Relaxed structures: HoNi4Au

The amount of Fe in HoNi4Au was varied, by putting it in place of one Ni atom in cells of 24 and 6 atoms. In each cell the atoms and the lattice relaxed.

HoNi4Au (F-43m), spin-polarized, relaxed in AM05+U (VASP):
{"group": "F-43m", "cell": {"a": 6.853}, "sites": [["Au", "4d", 0.25, 0.25, 0.75], ["Ho", "4a", 0, 0, 0], ["Ni", "16e", 0.1243, 0.1243, 0.3757]]}

HoNi4Au (F-43m), spin-polarized, relaxed in HSE06 (our DFT code) (doubtful: the cells may be in different spin or electronic states, so their differences needn't come from the stated change):
{"group": "F-43m", "cell": {"a": 6.988}, "sites": [["Au", "4d", 0.25, 0.25, 0.75], ["Ho", "4a", 0, 0, 0], ["Ni", "16e", 0.1235, 0.1235, 0.3765]]}

HoNi4Au (F-43m), spin-polarized, relaxed in HISS (our DFT code) (doubtful):
{"group": "F-43m", "cell": {"a": 6.955}, "sites": [["Au", "4d", 0.25, 0.25, 0.75], ["Ho", "4a", 0, 0, 0], ["Ni", "16e", 0.1215, 0.1215, 0.3785]]}

Fe substituting for Ni in HoNi4Au (F-43m), 25% Fe, spin-polarized, relaxed in PBEsol (our DFT code) (doubtful):
6
Lattice="3.4779 0 -3.4779 0.0584 3.4194 -3.4194 3.4779 3.4779 0" pbc="T T T"
Ni 2.644 2.58 -4.311
Ni 4.375 4.311 -4.311
Ho 0.069 3.408 -3.408
Fe 4.347 2.609 -2.609
Ni 2.644 4.311 -2.58
Au 1.76 1.718 -1.718

Fe substituting for Ni in HoNi4Au (F-43m), 25% Fe, spin-polarized, relaxed in r2SCAN (VASP):
6
Lattice="3.5292 0 -3.5292 0.093 3.4362 -3.4362 3.5292 3.5292 0" pbc="T T T"
Ni 2.702 2.6 -4.356
Ni 4.458 4.356 -4.356
Ho 0.107 3.422 -3.422
Fe 4.412 2.646 -2.646
Ni 2.702 4.356 -2.6
Au 1.801 1.728 -1.728

Fe substituting for Ni in HoNi4Au (F-43m), 25% Fe, spin-polarized, relaxed in HSE06 (our DFT code) (doubtful: the cells may be in different spin or electronic states, so their differences needn't come from the stated change):
6
Lattice="3.5799 0 -3.5799 0.1343 3.4456 -3.4456 3.5799 3.5799 0" pbc="T T T"
Ni 2.764 2.614 -4.395
Ni 4.546 4.395 -4.395
Ho 0.15 3.43 -3.43
Fe 4.478 2.682 -2.682
Ni 2.764 4.395 -2.614
Au 1.843 1.737 -1.737

Fe substituting for Ni in HoNi4Au (F-43m), 25% Fe, spin-polarized, relaxed in HISS (our DFT code):
6
Lattice="3.6238 0 -3.6238 0.1259 3.4979 -3.4979 3.6238 3.6238 0" pbc="T T T"
Ni 2.799 2.668 -4.449
Ni 4.579 4.449 -4.449
Ho 0.142 3.482 -3.482
Fe 4.53 2.717 -2.717
Ni 2.799 4.449 -2.668
Au 1.867 1.757 -1.757
